Relaxed structures: In3Al2P3Sb2

In In3Al2P3Sb2, a fraction x of the In atoms was replaced by Ga. Every composition used one cell of 20 atoms with 6 of these sites, and the atoms and the lattice relaxed.

In3Al2P3Sb2 (Imm2), relaxed in HSE06 (VASP):
{"group": "Imm2", "cell": {"a": 4.233, "b": 4.233, "c": 29.916}, "sites": [["Al", "2b", 0, 0.5, 0.047], ["Al", "2b", 0, 0.5, 0.2484], ["In", "2b", 0, 0.5, 0.4578], ["In", "2b", 0, 0.5, 0.6363], ["In", "2b", 0, 0.5, 0.8605], ["P", "2a", 0, 0, 0.0067], ["P", "2a", 0, 0, 0.4091], ["P", "2a", 0, 0, 0.5874], ["Sb", "2a", 0, 0, 0.1961], ["Sb", "2a", 0, 0, 0.8008]]}

In2GaAl2P3Sb2 (C2), relaxed in PBEsol (VASP):
{"group": "C2", "cell": {"a": 5.904, "b": 29.291, "c": 5.904, "beta": 90.04}, "sites": [["Al", "2a", 0, 0.798, 0], ["Al", "2a", 0, 0.9982, 0], ["Al", "2b", 0, 0.2987, 0.5], ["Al", "2b", 0, 0.4986, 0.5], ["Ga", "2a", 0, 0.6118, 0], ["Ga", "2b", 0, 0.8851, 0.5], ["In", "2a", 0, 0.2057, 0], ["In", "2a", 0, 0.3883, 0], ["In", "2b", 0, 0.1084, 0.5], ["In", "2b", 0, 0.7071, 0.5], ["P", "4c", 0.2391, 0.6562, 0.2415], ["P", "4c", 0.2398, 0.8402, 0.259], ["P", "4c", 0.246, 0.2568, 0.249], ["Sb", "4c", 0.235, 0.5528, 0.7662], ["Sb", "4c", 0.235, 0.9441, 0.734]]}

In2GaAl2P3Sb2 (C2), relaxed in r2SCAN (VASP):
{"group": "C2", "cell": {"a": 5.92, "b": 29.409, "c": 5.919, "beta": 90.03}, "sites": [["Al", "2a", 0, 0.7981, 0], ["Al", "2a", 0, 0.9982, 0], ["Al", "2b", 0, 0.2987, 0.5], ["Al", "2b", 0, 0.4985, 0.5], ["Ga", "2a", 0, 0.6112, 0], ["Ga", "2b", 0, 0.8856, 0.5], ["In", "2a", 0, 0.2057, 0], ["In", "2a", 0, 0.3883, 0], ["In", "2b", 0, 0.1086, 0.5], ["In", "2b", 0, 0.707, 0.5], ["P", "4c", 0.2384, 0.656, 0.2405], ["P", "4c", 0.2394, 0.8402, 0.2595], ["P", "4c", 0.2459, 0.2569, 0.2491], ["Sb", "4c", 0.2357, 0.9443, 0.7349], ["Sb", "4c", 0.2359, 0.5525, 0.765]]}

InGa2Al2P3Sb2 (C2), relaxed in PBEsol (VASP):
{"group": "C2", "cell": {"a": 5.812, "b": 28.913, "c": 5.823, "beta": 90.12}, "sites": [["Al", "2a", 0, 0.0016, 0], ["Al", "2a", 0, 0.2025, 0], ["Al", "2b", 0, 0.5036, 0.5], ["Al", "2b", 0, 0.7018, 0.5], ["Ga", "2a", 0, 0.3872, 0], ["Ga", "2a", 0, 0.6139, 0], ["Ga", "2a", 0, 0.793, 0], ["Ga", "2b", 0, 0.1141, 0.5], ["In", "2b", 0, 0.2931, 0.5], ["In", "2b", 0, 0.8886, 0.5], ["P", "4c", 0.2364, 0.7454, 0.7599], ["P", "4c", 0.2479, 0.1586, 0.7486], ["P", "4c", 0.2484, 0.8406, 0.2269], ["Sb", "4c", 0.2344, 0.4469, 0.2411], ["Sb", "4c", 0.2467, 0.0588, 0.2498]]}

InGa2Al2P3Sb2 (C2), relaxed in r2SCAN (VASP):
{"group": "C2", "cell": {"a": 5.828, "b": 29.011, "c": 5.837, "beta": 90.12}, "sites": [["Al", "2a", 0, 0.0035, 0], ["Al", "2a", 0, 0.2017, 0], ["Al", "2b", 0, 0.5018, 0.5], ["Al", "2b", 0, 0.7024, 0.5], ["Ga", "2a", 0, 0.6139, 0], ["Ga", "2b", 0, 0.1137, 0.5], ["Ga", "2b", 0, 0.2929, 0.5], ["Ga", "2b", 0, 0.8876, 0.5], ["In", "2a", 0, 0.3886, 0], ["In", "2a", 0, 0.7932, 0], ["P", "4c", 0.2364, 0.2453, 0.2598], ["P", "4c", 0.2478, 0.6586, 0.2484], ["P", "4c", 0.2488, 0.3407, 0.7263], ["Sb", "4c", 0.2354, 0.9472, 0.7414], ["Sb", "4c", 0.2471, 0.5586, 0.7502]]}

InGa5Al4P6Sb4 (C2), relaxed in PBEsol (VASP):
{"group": "C2", "cell": {"a": 5.773, "b": 28.749, "c": 5.773, "beta": 90.02}, "sites": [["Al", "2a", 0, 0.7971, 0], ["Al", "2a", 0, 0.9982, 0], ["Al", "2b", 0, 0.2973, 0.5], ["Al", "2b", 0, 0.5004, 0.5], ["Ga", "2a", 0, 0.3873, 0], ["Ga", "2a", 0, 0.6121, 0], ["Ga", "2b", 0, 0.1119, 0.5], ["Ga", "2b", 0, 0.7048, 0.5], ["Ga", "2b", 0, 0.8858, 0.5], ["In", "2a", 0, 0.205, 0], ["P", "4c", 0.2378, 0.7533, 0.7376], ["P", "4c", 0.2383, 0.6565, 0.262], ["P", "4c", 0.2475, 0.3416, 0.7533], ["Sb", "4c", 0.2468, 0.0561, 0.2458], ["Sb", "4c", 0.2493, 0.4425, 0.2537]]}

InGa5Al4P6Sb4 (C2), relaxed in r2SCAN (VASP):
{"group": "C2", "cell": {"a": 5.787, "b": 28.832, "c": 5.786, "beta": 90.02}, "sites": [["Al", "2a", 0, 0.0002, 0], ["Al", "2a", 0, 0.7973, 0], ["Al", "2b", 0, 0.2972, 0.5], ["Al", "2b", 0, 0.4983, 0.5], ["Ga", "2a", 0, 0.2049, 0], ["Ga", "2a", 0, 0.3862, 0], ["Ga", "2a", 0, 0.6116, 0], ["Ga", "2b", 0, 0.1118, 0.5], ["Ga", "2b", 0, 0.8873, 0.5], ["In", "2b", 0, 0.7049, 0.5], ["P", "4c", 0.238, 0.2535, 0.2378], ["P", "4c", 0.2381, 0.1565, 0.7621], ["P", "4c", 0.2476, 0.8416, 0.253], ["Sb", "4c", 0.2471, 0.5558, 0.7464], ["Sb", "4c", 0.2493, 0.9427, 0.7528]]}

Ga3Al2P3Sb2 (Imm2), relaxed in HSE06 (VASP):
{"group": "Imm2", "cell": {"a": 4.054, "b": 4.056, "c": 28.689}, "sites": [["Al", "2b", 0, 0.5, 0.2501], ["Al", "2b", 0, 0.5, 0.4546], ["Ga", "2b", 0, 0.5, 0.0452], ["Ga", "2b", 0, 0.5, 0.6364], ["Ga", "2b", 0, 0.5, 0.8637], ["P", "2a", 0, 0, 0.4095], ["P", "2a", 0, 0, 0.5909], ["P", "2a", 0, 0, 0.9995], ["Sb", "2a", 0, 0, 0.193], ["Sb", "2a", 0, 0, 0.8071]]}

Ga3Al2P3Sb2 (Imm2), relaxed in PBEsol (VASP):
{"group": "Imm2", "cell": {"a": 4.047, "b": 4.049, "c": 28.589}, "sites": [["Al", "2b", 0, 0.5, 0.25], ["Al", "2b", 0, 0.5, 0.4548], ["Ga", "2b", 0, 0.5, 0.0452], ["Ga", "2b", 0, 0.5, 0.6359], ["Ga", "2b", 0, 0.5, 0.8641], ["P", "2a", 0, 0, 0.4097], ["P", "2a", 0, 0, 0.5906], ["P", "2a", 0, 0, 0.9998], ["Sb", "2a", 0, 0, 0.1925], ["Sb", "2a", 0, 0, 0.8075]]}

Ga3Al2P3Sb2 (started in Imm2), relaxed in r2SCAN (VASP):
{"group": "C2", "cell": {"a": 5.737, "b": 28.669, "c": 4.056, "beta": 134.98}, "sites": [["Al", "2b", 0, 0.75, 0.5], ["Al", "2b", 0, 0.9547, 0.5], ["Ga", "2b", 0, 0.1362, 0.5], ["Ga", "2b", 0, 0.3639, 0.5], ["Ga", "2b", 0, 0.5452, 0.5], ["P", "2a", 0, 0.4097, 0], ["P", "2a", 0, 0.5907, 0], ["P", "2a", 0, 0.9996, 0], ["Sb", "2a", 0, 0.1928, 0], ["Sb", "2a", 0, 0.8073, 0]]}
